Relaxed structures: Ge4Si

In Ge4Si, one Ge atom in 24 (site 2 of 4) was replaced by Al or Bi. All runs used one cell of 30 atoms, in which the atoms and the lattice relaxed.

Al substituting for Ge (site 2 of 4) in Ge4Si (C2/m), 1 in 24, relaxed in PBE (GPAW):
30
Lattice="6.0587 -3.498 0.0008 6.0623 3.5041 0.0004 -2.0179 1.165 16.3994" pbc="T T T"
Si 0.001 -0.001 1.175
Si 4.036 0.001 1.181
Si 8.079 0.008 1.181
Ge 2.017 -1.165 1.96
Ge 6.059 -1.165 1.952
Ge 4.042 2.338 1.951
Ge 2.017 -1.164 4.455
Ge 6.061 -1.169 4.451
Ge 4.047 2.338 4.45
Ge 4.036 -2.33 5.29
Ge 2.03 1.171 5.289
Ge 6.063 1.16 5.289
Ge 4.045 -2.336 7.783
Ge 2.016 1.165 7.782
Ge 6.061 1.176 7.782
Ge 0.002 -0.001 8.618
Ge 4.042 0.001 8.64
Ge 8.082 0.004 8.64
Al -0.001 0 11.108
Ge 4.04 0.002 11.15
Ge 8.08 0.005 11.15
Ge 2.017 -1.165 11.936
Ge 6.063 -1.171 11.935
Ge 4.05 2.337 11.935
Ge 2.032 -1.173 14.43
Ge 6.061 -1.149 14.43
Ge 4.029 2.328 14.429
Si 4.048 -2.337 15.21
Si 2.015 1.163 15.213
Si 6.062 1.177 15.214

Bi substituting for Ge (site 2 of 4) in Ge4Si (C2/m), 1 in 24, relaxed in PBE (GPAW):
30
Lattice="6.1328 -3.5408 0.0195 6.1278 3.5321 0.0098 -2.0042 1.1571 16.5262" pbc="T T T"
Si 0.016 -0.009 1.206
Si 4.086 -0.012 1.226
Si 8.181 -0.001 1.236
Ge 2.046 -1.181 1.985
Ge 6.136 -1.19 1.973
Ge 4.093 2.354 1.964
Ge 2.046 -1.181 4.482
Ge 6.141 -1.197 4.479
Ge 4.102 2.353 4.469
Ge 4.086 -2.359 5.294
Ge 2.061 1.183 5.287
Ge 6.134 1.156 5.297
Ge 4.075 -2.353 7.792
Ge 6.145 1.127 7.796
Ge 2.091 1.187 7.786
Ge 0.013 -0.008 8.445
Ge 4.1 -0.013 8.669
Ge 8.189 -0.012 8.679
Bi 0.033 -0.019 11.196
Ge 4.12 -0.026 11.184
Ge 8.21 -0.023 11.194
Ge 2.25 -1.299 12.167
Ge 6.164 -0.994 12.169
Ge 3.938 2.232 12.159
Ge 2.098 -1.211 14.658
Ge 6.172 -1.189 14.662
Ge 4.11 2.323 14.652
Si 4.134 -2.387 15.392
Si 2.072 1.153 15.389
Si 6.165 1.161 15.399
